Relaxed structures: LiSc2Ga2

Biaxial strain was applied to LiSc2Ga2 in the (100) plane. Positive strain is tensile. Indices refer to the conventional cell of the ordered crystal (P4/mbm). The atoms and the rest of the lattice relaxed, so that the only stress is the imposed one.

LiSc2Ga2 (P4/mbm), -2.4% biaxial strain in the (100) plane, relaxed in r2SCAN (VASP):
{"group": "Pbam", "cell": {"a": 6.679, "b": 6.993, "c": 4.011}, "sites": [["Ga", "4g", 0.1343, 0.6372, 0], ["Li", "2a", 0, 0, 0], ["Sc", "4h", 0.1704, 0.3394, 0.5]]}

LiSc2Ga2 (P4/mbm), -2.4% biaxial strain in the (100) plane, relaxed in PBE (VASP):
{"group": "Pbam", "cell": {"a": 6.695, "b": 7.013, "c": 4.037}, "sites": [["Ga", "4g", 0.1351, 0.6388, 0], ["Li", "2a", 0, 0, 0], ["Sc", "4h", 0.1702, 0.3404, 0.5]]}

LiSc2Ga2 (P4/mbm), -1.2% biaxial strain in the (100) plane, relaxed in r2SCAN (VASP):
{"group": "Pbam", "cell": {"a": 6.761, "b": 6.919, "c": 4.061}, "sites": [["Ga", "4g", 0.135, 0.6367, 0], ["Li", "2a", 0, 0, 0], ["Sc", "4h", 0.1678, 0.3372, 0.5]]}

LiSc2Ga2 (P4/mbm), -1.2% biaxial strain in the (100) plane, relaxed in PBE (VASP):
{"group": "Pbam", "cell": {"a": 6.777, "b": 6.937, "c": 4.087}, "sites": [["Ga", "4g", 0.136, 0.6382, 0], ["Li", "2a", 0, 0, 0], ["Sc", "4h", 0.1676, 0.338, 0.5]]}

LiSc2Ga2 (P4/mbm), +1.2% biaxial strain in the (100) plane, relaxed in r2SCAN (VASP):
{"group": "Pbam", "cell": {"a": 6.768, "b": 6.925, "c": 4.159}, "sites": [["Ga", "4g", 0.1346, 0.3628, 0], ["Li", "2a", 0, 0, 0], ["Sc", "4h", 0.1678, 0.6629, 0.5]]}

LiSc2Ga2 (P4/mbm), +1.2% biaxial strain in the (100) plane, relaxed in PBE (VASP):
{"group": "Pbam", "cell": {"a": 6.781, "b": 6.942, "c": 4.186}, "sites": [["Ga", "4g", 0.1356, 0.3612, 0], ["Li", "2a", 0, 0, 0], ["Sc", "4h", 0.1678, 0.6622, 0.5]]}

LiSc2Ga2 (P4/mbm), +2.4% biaxial strain in the (100) plane, relaxed in r2SCAN (VASP):
{"group": "Pbam", "cell": {"a": 6.686, "b": 7.007, "c": 4.208}, "sites": [["Ga", "4g", 0.1323, 0.361, 0], ["Li", "2a", 0, 0, 0], ["Sc", "4h", 0.1709, 0.6606, 0.5]]}

LiSc2Ga2 (P4/mbm), +2.4% biaxial strain in the (100) plane, relaxed in PBE (VASP):
{"group": "Pbam", "cell": {"a": 6.699, "b": 7.024, "c": 4.236}, "sites": [["Ga", "4g", 0.1334, 0.3594, 0], ["Li", "2a", 0, 0, 0], ["Sc", "4h", 0.1706, 0.6598, 0.5]]}

LiSc2Ga2 (P4/mbm), +2.4% biaxial strain in the (100) plane, other dimensions held, relaxed in r2SCAN (VASP):
{"group": "Pbam", "cell": {"a": 6.843, "b": 7.007, "c": 4.208}, "sites": [["Ga", "4g", 0.134, 0.3628, 0], ["Li", "2a", 0, 0, 0], ["Sc", "4h", 0.1675, 0.6627, 0.5]]}

LiSc2Ga2 (P4/mbm), +2.4% biaxial strain in the (100) plane, other dimensions held, relaxed in PBE (VASP):
{"group": "Pbam", "cell": {"a": 6.86, "b": 7.024, "c": 4.236}, "sites": [["Ga", "4g", 0.1351, 0.3617, 0], ["Li", "2a", 0, 0, 0], ["Sc", "4h", 0.1672, 0.6623, 0.5]]}
